Pd2Cu3 (I4/mmm)

This crystal was derived from Au2Cu3 (I4/mmm) by replacing Au by Pd.

Structure relaxed by r2SCAN in the program VASP. Relaxed separately: the machine-learned potential PET-MAD-S 1.6 and BEEF-vdW (VASP).

Computing times, on virtual CPUs of a shared Intel Xeon server
Method | k-points | One run
r2SCAN (VASP) | 12×12×12 | 5.4 min on 2 CPUs
BEEF-vdW (VASP) | 12×12×12 | 4.3 min on 1 CPU
PET-MAD-S 1.6 | n/a | under 1 s on 1 CPU
One run is the wall time to compute the 5-atom cell from scratch, at fixed geometry with those k-points, plus any analysis of its bands, orbitals and charges, which differs between methods.

BEEF-vdW is a GGA with nonlocal correlation for dispersion forces, fitted with surface chemistry in mind. The density of states is a broadened average over interpolated bands, and can be 20% or more from the value at the Fermi level itself.

{"space_group": "I4/mmm (No. 139)", "abc_angstrom": [2.986, 2.986, 14.494], "angles": [90, 90, 90], "sites": [["Cu", "2a", 0, 0, 0], ["Cu", "4e", 0, 0, 0.2062], ["Pd", "4e", 0, 0, 0.3969]]}

Method | Formation energy (eV/atom) | Volume per atom (Å³) | Bulk modulus (GPa) | Density of states at E_F (states/eV per atom)
r2SCAN | −0.118 | 12.93 | n/a | 0.27
PET-MAD-S 1.6 | −0.106 | 12.90 | 153 | n/a
BEEF-vdW | −0.120 | 13.74 | n/a | 0.29

It has no band gap in r2SCAN, and the states at the Fermi level are mainly Pd d and Cu d.

A sample of this composition has been made, with a cell that fits Pm-3m (Friedrich et al., 2013).

At 0 K, PET-MAD-S 1.6 finds a vibration that is very soft or unstable.